Relaxed structures: Sn4S6SeTe

In Sn4S6SeTe, one Sn atom in 8 (next to 5 S and 1 Te) was replaced by Ga, In or Sb. All runs used one cell of 24 atoms, in which the atoms and the lattice relaxed.

Sn4S6SeTe (Cm), relaxed in r2SCAN:
{"group": "Cm", "cell": {"a": 12.9, "b": 7.684, "c": 7.467, "beta": 124.4}, "sites": [["S", "2a", 0.1213, 0.5, 0.3758], ["S", "2a", 0.1332, 0, 0.3909], ["S", "4b", 0.3694, 0.234, 0.864], ["S", "4b", 0.3826, 0.235, 0.3775], ["Se", "2a", 0.1304, 0.5, 0.8792], ["Sn", "2a", 0.3764, 0, 0.6223], ["Sn", "2a", 0.3771, 0, 0.1255], ["Sn", "4b", 0.1252, 0.252, 0.6191], ["Te", "2a", 0.1071, 0, 0.8851]]}

Sn4S6SeTe (Cm), relaxed in PBEsol:
{"group": "Cm", "cell": {"a": 12.772, "b": 7.608, "c": 7.389, "beta": 124.34}, "sites": [["S", "2a", 0.1223, 0.5, 0.3736], ["S", "2a", 0.132, 0, 0.3861], ["S", "4b", 0.3712, 0.2373, 0.8651], ["S", "4b", 0.3811, 0.2384, 0.3756], ["Se", "2a", 0.1327, 0.5, 0.885], ["Sn", "2a", 0.3766, 0, 0.1244], ["Sn", "2a", 0.3771, 0, 0.6221], ["Sn", "4b", 0.1253, 0.2516, 0.6192], ["Te", "2a", 0.1041, 0, 0.889]]}

Ga substituting for Sn (next to 5 S and 1 Te) in Sn4S6SeTe (Cm), 1 in 8, relaxed in r2SCAN:
24
Lattice="2.187 -3.8376 6.0332 2.187 3.8376 6.0332 -10.7085 -3.8376 5.9554" pbc="T T T"
S -1.111 -2.035 3.756
Se -6.4 -3.838 6.674
Te 0.358 -3.838 6.725
Se -0.018 0 6.708
S -3.155 -2.044 6.865
Sn -7.503 -1.928 8.206
Sn -1.032 -1.897 8.329
Sn 2.198 0 8.261
Sn -1.032 1.897 8.329
Sn -4.289 -3.838 8.38
S -8.573 -3.838 9.619
S -2.086 -3.838 9.745
S 1.076 -1.803 9.79
S -2.033 0 9.8
S -5.449 -5.563 9.872
S -5.449 -2.113 9.872
Ga -6.713 -3.838 11.089
Sn 0.059 0 11.312
S -7.377 -5.563 12.695
S -7.377 -2.112 12.695
Te -3.784 -3.838 12.759
S -0.968 -1.793 12.898
Sn -5.316 -1.91 14.239
S -6.374 -3.838 15.666

Ga substituting for Sn (next to 5 S and 1 Te) in Sn4S6SeTe (Cm), 1 in 8, relaxed in PBEsol:
24
Lattice="2.1578 -3.8032 5.9416 2.1578 3.8032 5.9416 -10.6063 -3.8032 5.8797" pbc="T T T"
S -1.085 -1.992 3.723
Se -6.34 -3.803 6.534
Te 0.409 -3.803 6.607
Se -0.03 0 6.564
S -3.161 -1.997 6.759
Sn -7.431 -1.907 8.086
Sn 2.158 0 8.148
Sn -1.031 -1.877 8.205
Sn -1.031 1.877 8.205
Sn -4.266 -3.803 8.264
S -8.52 -3.803 9.488
S -2.077 -3.803 9.641
S 1.072 -1.812 9.665
S -2.051 0 9.668
S -5.396 -5.532 9.759
S -5.396 -2.075 9.759
Ga -6.661 -3.803 10.942
Sn 0.045 0 11.16
S -7.343 -5.536 12.507
Te -3.704 -3.803 12.52
S -7.343 -2.071 12.507
S -1.004 -1.806 12.7
Sn -5.274 -1.896 14.028
S -6.318 -3.803 15.482

In substituting for Sn (next to 5 S and 1 Te) in Sn4S6SeTe (Cm), 1 in 8, spin-polarized, relaxed in r2SCAN:
24
Lattice="2.1793 -3.8024 6.2143 2.1793 3.8024 6.2143 -10.6986 -3.8024 6.143" pbc="T T T"
S -1.138 -2.003 3.863
Se -6.44 -3.802 6.887
Te 0.323 -3.802 6.909
S -3.15 -2.015 7.026
Se 0.003 0 6.965
Sn -4.292 -3.802 8.526
Sn -7.518 -1.931 8.549
Sn -1.048 -1.885 8.564
Sn 2.184 0 8.573
Sn -1.048 1.885 8.564
S -5.389 -5.613 9.992
S -8.553 -3.802 9.971
S -2.126 -3.802 9.957
S -5.389 -1.991 9.992
S 1.041 -1.8 10.077
S -2.048 0 10.058
In -6.507 -3.802 11.559
Sn 0.037 0 11.619
Te -3.888 -3.802 13.088
S -0.971 -1.788 13.24
S -7.401 -5.602 13.257
S -7.401 -2.003 13.257
Sn -5.339 -1.872 14.763
S -6.365 -3.802 16.172

In substituting for Sn (next to 5 S and 1 Te) in Sn4S6SeTe (Cm), 1 in 8, spin-polarized, relaxed in PBEsol:
24
Lattice="2.1636 -3.7438 6.1572 2.1636 3.7438 6.1572 -10.6061 -3.7438 6.0812" pbc="T T T"
S -1.117 -1.937 3.831
Se -6.381 -3.744 6.773
Te 0.387 -3.744 6.811
Se -0.002 0 6.859
S -3.134 -1.952 6.955
Sn -4.269 -3.744 8.444
Sn -7.454 -1.895 8.467
Sn -1.042 -1.859 8.491
Sn 2.159 0 8.488
Sn -1.042 1.859 8.491
S -5.33 -5.562 9.906
S -8.488 -3.744 9.897
S -2.118 -3.744 9.899
S -5.33 -1.925 9.906
S 1.046 -1.807 9.988
S -2.047 0 9.988
In -6.421 -3.744 11.461
Sn 0.053 0 11.521
Te -3.806 -3.744 12.94
S -7.353 -5.549 13.119
S -7.353 -1.939 13.119
S -0.971 -1.792 13.112
Sn -5.29 -1.848 14.624
S -6.324 -3.744 16.053

Sb substituting for Sn (next to 5 S and 1 Te) in Sn4S6SeTe (Cm), 1 in 8, relaxed in r2SCAN:
24
Lattice="2.1684 -3.8436 6.1983 2.1684 3.8436 6.1983 -10.7077 -3.8436 6.1498" pbc="T T T"
S -1.139 -2.038 3.856
Se -6.482 -3.844 6.912
Te 0.304 -3.844 6.919
Se -0.026 0 6.948
S -3.174 -2.046 7.008
Sn -4.286 -3.844 8.481
Sn -7.526 -1.94 8.516
Sn -1.069 -1.906 8.544
Sn -1.069 1.906 8.544
Sn 2.149 0 8.554
S -2.151 -3.844 9.939
S -5.394 -5.669 9.985
S -8.536 -3.844 9.983
S -5.394 -2.018 9.985
S -2.066 0 10.03
S 1.029 -1.806 10.054
Sb -6.395 -3.844 11.569
Sn 0.021 0 11.597
Te -3.917 -3.844 13.136
S -7.468 -5.68 13.245
S -7.468 -2.007 13.245
S -1.005 -1.798 13.206
Sn -5.357 -1.904 14.714
S -6.404 -3.844 16.133

Sb substituting for Sn (next to 5 S and 1 Te) in Sn4S6SeTe (Cm), 1 in 8, relaxed in PBEsol:
24
Lattice="2.1454 -3.8079 6.1188 2.1454 3.8079 6.1188 -10.5912 -3.8079 6.0698" pbc="T T T"
S -1.105 -1.993 3.814
Se -6.421 -3.808 6.785
Te 0.359 -3.808 6.819
Se -0.038 0 6.81
S -3.165 -2.001 6.907
Sn -4.249 -3.808 8.374
Sn -7.443 -1.917 8.408
Sn -1.06 -1.89 8.434
Sn 2.106 0 8.433
Sn -1.06 1.89 8.434
S -2.138 -3.808 9.848
S -5.317 -5.641 9.877
S -8.45 -3.808 9.892
S -5.317 -1.975 9.877
S 1.04 -1.815 9.933
S -2.066 0 9.916
Sb -6.312 -3.808 11.435
Sn 0.029 0 11.453
S -7.409 -5.646 13.041
Te -3.808 -3.808 12.959
S -7.409 -1.97 13.041
S -1.02 -1.807 13.026
Sn -5.298 -1.891 14.526
S -6.352 -3.808 15.953
